Relaxed structures: Mn14CrCo

Hydrostatic pressure was applied to Mn14CrCo. The atoms and the lattice relaxed at each pressure.

Mn14CrCo (P4/mmm), relaxed in r2SCAN (VASP):
{"group": "P4/mmm", "cell": {"a": 4.923, "c": 6.918}, "sites": [["Co", "1b", 0, 0, 0.5], ["Cr", "1d", 0.5, 0.5, 0.5], ["Mn", "1a", 0, 0, 0], ["Mn", "1c", 0.5, 0.5, 0], ["Mn", "2e", 0, 0.5, 0.5], ["Mn", "2f", 0, 0.5, 0], ["Mn", "8r", 0.2474, 0.2474, 0.2489]]}

Mn14CrCo (P4/mmm), at 4 GPa, relaxed in r2SCAN (VASP):
{"group": "P4/mmm", "cell": {"a": 4.903, "c": 6.888}, "sites": [["Co", "1b", 0, 0, 0.5], ["Cr", "1d", 0.5, 0.5, 0.5], ["Mn", "1a", 0, 0, 0], ["Mn", "1c", 0.5, 0.5, 0], ["Mn", "2e", 0, 0.5, 0.5], ["Mn", "2f", 0, 0.5, 0], ["Mn", "8r", 0.2475, 0.2475, 0.2489]]}

Mn14CrCo (P4/mmm), at 4 GPa, relaxed in PBEsol (VASP):
{"group": "P4/mmm", "cell": {"a": 4.879, "c": 6.882}, "sites": [["Co", "1b", 0, 0, 0.5], ["Cr", "1d", 0.5, 0.5, 0.5], ["Mn", "1a", 0, 0, 0], ["Mn", "1c", 0.5, 0.5, 0], ["Mn", "2e", 0, 0.5, 0.5], ["Mn", "2f", 0, 0.5, 0], ["Mn", "8r", 0.248, 0.248, 0.249]]}

Mn14CrCo (P4/mmm), at 8 GPa, relaxed in r2SCAN (VASP):
{"group": "P4/mmm", "cell": {"a": 4.883, "c": 6.859}, "sites": [["Co", "1b", 0, 0, 0.5], ["Cr", "1d", 0.5, 0.5, 0.5], ["Mn", "1a", 0, 0, 0], ["Mn", "1c", 0.5, 0.5, 0], ["Mn", "2e", 0, 0.5, 0.5], ["Mn", "2f", 0, 0.5, 0], ["Mn", "8r", 0.2476, 0.2476, 0.2491]]}

Mn14CrCo (P4/mmm), at 8 GPa, relaxed in PBEsol (VASP):
{"group": "P4/mmm", "cell": {"a": 4.859, "c": 6.855}, "sites": [["Co", "1b", 0, 0, 0.5], ["Cr", "1d", 0.5, 0.5, 0.5], ["Mn", "1a", 0, 0, 0], ["Mn", "1c", 0.5, 0.5, 0], ["Mn", "2e", 0, 0.5, 0.5], ["Mn", "2f", 0, 0.5, 0], ["Mn", "8r", 0.2481, 0.2481, 0.2491]]}

Mn14CrCo (P4/mmm), at 12 GPa, relaxed in r2SCAN (VASP):
{"group": "P4/mmm", "cell": {"a": 4.864, "c": 6.833}, "sites": [["Co", "1b", 0, 0, 0.5], ["Cr", "1d", 0.5, 0.5, 0.5], ["Mn", "1a", 0, 0, 0], ["Mn", "1c", 0.5, 0.5, 0], ["Mn", "2e", 0, 0.5, 0.5], ["Mn", "2f", 0, 0.5, 0], ["Mn", "8r", 0.2476, 0.2476, 0.2492]]}

Mn14CrCo (P4/mmm), at 12 GPa, relaxed in PBEsol (VASP):
{"group": "P4/mmm", "cell": {"a": 4.841, "c": 6.828}, "sites": [["Co", "1b", 0, 0, 0.5], ["Cr", "1d", 0.5, 0.5, 0.5], ["Mn", "1a", 0, 0, 0], ["Mn", "1c", 0.5, 0.5, 0], ["Mn", "2e", 0, 0.5, 0.5], ["Mn", "2f", 0, 0.5, 0], ["Mn", "8r", 0.2481, 0.2481, 0.2491]]}

Mn14CrCo (P4/mmm), at 16 GPa, relaxed in r2SCAN (VASP):
{"group": "P4/mmm", "cell": {"a": 4.847, "c": 6.807}, "sites": [["Co", "1b", 0, 0, 0.5], ["Cr", "1d", 0.5, 0.5, 0.5], ["Mn", "1a", 0, 0, 0], ["Mn", "1c", 0.5, 0.5, 0], ["Mn", "2e", 0, 0.5, 0.5], ["Mn", "2f", 0, 0.5, 0], ["Mn", "8r", 0.2477, 0.2477, 0.2492]]}

Mn14CrCo (P4/mmm), at 16 GPa, relaxed in PBEsol (VASP):
{"group": "P4/mmm", "cell": {"a": 4.823, "c": 6.803}, "sites": [["Co", "1b", 0, 0, 0.5], ["Cr", "1d", 0.5, 0.5, 0.5], ["Mn", "1a", 0, 0, 0], ["Mn", "1c", 0.5, 0.5, 0], ["Mn", "2e", 0, 0.5, 0.5], ["Mn", "2f", 0, 0.5, 0], ["Mn", "8r", 0.2482, 0.2482, 0.2492]]}
